Relaxed structures: TaNbO5

In TaNbO5, every O atom was replaced by S or Se. Each began in the structure of TaNbO5, and the atoms and the lattice relaxed within its symmetry.

TaNbS5 (Cm), unstable to distortion according to a learned potential, relaxed in PBE (VASP):
{"group": "Cm", "cell": {"a": 9.753, "b": 8.231, "c": 6.533, "beta": 129.43}, "sites": [["Nb", "2a", 0.2709, 0.5, 0.884], ["S", "2a", 0.0065, 0.5, 0.4245], ["S", "2a", 0.0939, 0, 0.3383], ["S", "2a", 0.411, 0.5, 0.6842], ["S", "4b", 0.2071, 0.2858, 0.0279], ["Ta", "2a", 0.1946, 0, 0.1134]]}

TaNbSe5 (Cm), unstable to distortion according to a learned potential, relaxed in PBE (VASP):
{"group": "Cm", "cell": {"a": 10.166, "b": 8.625, "c": 6.731, "beta": 130.28}, "sites": [["Nb", "2a", 0.2726, 0.5, 0.8887], ["Se", "2a", 0.0129, 0.5, 0.3906], ["Se", "2a", 0.101, 0, 0.3609], ["Se", "2a", 0.4102, 0.5, 0.6734], ["Se", "4b", 0.1994, 0.2912, 0.0329], ["Ta", "2a", 0.1956, 0, 0.1206]]}
